Relaxed structures: MoIr

A uniaxial stress strained MoIr along [010]. Positive strain is tensile. The atoms and the rest of the lattice relaxed, so that the only stress is the imposed one.

MoIr (Pmma), -2% uniaxial strain along [010], relaxed in r2SCAN (VASP):
{"group": "Pmma", "cell": {"a": 4.455, "b": 2.706, "c": 4.848}, "sites": [["Ir", "2f", 0.25, 0.5, 0.3255], ["Mo", "2e", 0.25, 0, 0.8295]]}

MoIr (Pmma), -2% uniaxial strain along [010], relaxed in PBEsol (VASP):
{"group": "Pmma", "cell": {"a": 4.432, "b": 2.692, "c": 4.818}, "sites": [["Ir", "2f", 0.25, 0.5, 0.3262], ["Mo", "2e", 0.25, 0, 0.8295]]}

MoIr (Pmma), -1% uniaxial strain along [010], relaxed in r2SCAN (VASP):
{"group": "Pmma", "cell": {"a": 4.447, "b": 2.734, "c": 4.838}, "sites": [["Ir", "2f", 0.25, 0.5, 0.3251], ["Mo", "2e", 0.25, 0, 0.8294]]}

MoIr (Pmma), -1% uniaxial strain along [010], relaxed in PBEsol (VASP):
{"group": "Pmma", "cell": {"a": 4.423, "b": 2.719, "c": 4.808}, "sites": [["Ir", "2f", 0.25, 0.5, 0.3257], ["Mo", "2e", 0.25, 0, 0.8293]]}

MoIr (Pmma), +1% uniaxial strain along [010], relaxed in r2SCAN (VASP):
{"group": "Pmma", "cell": {"a": 4.427, "b": 2.789, "c": 4.819}, "sites": [["Ir", "2f", 0.25, 0.5, 0.3242], ["Mo", "2e", 0.25, 0, 0.8291]]}

MoIr (Pmma), +1% uniaxial strain along [010], relaxed in PBEsol (VASP):
{"group": "Pmma", "cell": {"a": 4.404, "b": 2.774, "c": 4.788}, "sites": [["Ir", "2f", 0.25, 0.5, 0.3248], ["Mo", "2e", 0.25, 0, 0.829]]}

MoIr (Pmma), +2% uniaxial strain along [010], relaxed in r2SCAN (VASP):
{"group": "Pmma", "cell": {"a": 4.416, "b": 2.817, "c": 4.81}, "sites": [["Ir", "2f", 0.25, 0.5, 0.3236], ["Mo", "2e", 0.25, 0, 0.829]]}

MoIr (Pmma), +2% uniaxial strain along [010], relaxed in PBEsol (VASP):
{"group": "Pmma", "cell": {"a": 4.393, "b": 2.802, "c": 4.778}, "sites": [["Ir", "2f", 0.25, 0.5, 0.3242], ["Mo", "2e", 0.25, 0, 0.8288]]}

MoIr (Pmma), +2% uniaxial strain along [010], other dimensions held, relaxed in r2SCAN (VASP):
{"group": "Pmma", "cell": {"a": 4.437, "b": 2.817, "c": 4.828}, "sites": [["Ir", "2f", 0.25, 0.5, 0.3236], ["Mo", "2e", 0.25, 0, 0.829]]}

MoIr (Pmma), +2% uniaxial strain along [010], other dimensions held, relaxed in PBEsol (VASP):
{"group": "Pmma", "cell": {"a": 4.414, "b": 2.802, "c": 4.798}, "sites": [["Ir", "2f", 0.25, 0.5, 0.3242], ["Mo", "2e", 0.25, 0, 0.8287]]}
